Monoclinic SrHfNi4Si4 from first principles

The starting structure is that of YNi2Si2 (I4/mmm), with Y replaced by equal parts of Sr and Hf in one ordered arrangement.

Method
The geometry is from PBEsol (VASP, 450 eV cutoff) under symmetry constraints. Values from the machine-learned potential MACE-MPA-0 follow a separate relaxation.

Computing times, on virtual CPUs of a shared server
Method | k-points | One run
PBEsol (VASP) | 9×9×4 | 2.8 min on 6 CPUs
MACE-MPA-0 | n/a | under 1 s on 1 CPU
One run is the wall time to compute the 10-atom cell from scratch, at fixed geometry with those k-points, plus any analysis of its bands, orbitals and charges, which differs between methods.

The density of states is a broadened average over interpolated bands, and can be 20% or more from the value at the Fermi level itself. The properties listed below are for a state with no moment on Ni.

Structure
The crystal is monoclinic (C2/m). Its primitive cell in POSCAR format:
SrHfNi4Si4
1.0
-1.9304 4.7511 -1.9451
-1.9304 4.7511 1.9451
7.8188 0.0001 0
Si Ni Sr Hf
4 4 1 1
Direct
0.3709 0.3709 0.6972
0.6209 0.6209 0.8219
0.3791 0.3791 0.1781
0.6291 0.6291 0.3028
0.2464 0.2464 0.88
0.7498 0.7498 0.632
0.2502 0.2502 0.368
0.7536 0.7536 0.12
0 0 0.5
0 0 0

Stability
At 0 K, MACE-MPA-0 finds no imaginary vibration in a supercell of 80 atoms.

Properties
Method | Formation energy (eV/atom) | Volume per atom (Å³) | Bulk modulus (GPa) | Density of states at E_F (states/eV per atom)
PBEsol | −0.682 | 14.45 | n/a | 0.63
MACE-MPA-0 | −0.627 | 15.01 | 121 | n/a

It has no band gap in PBEsol, and the states at the Fermi level are mainly Ni d.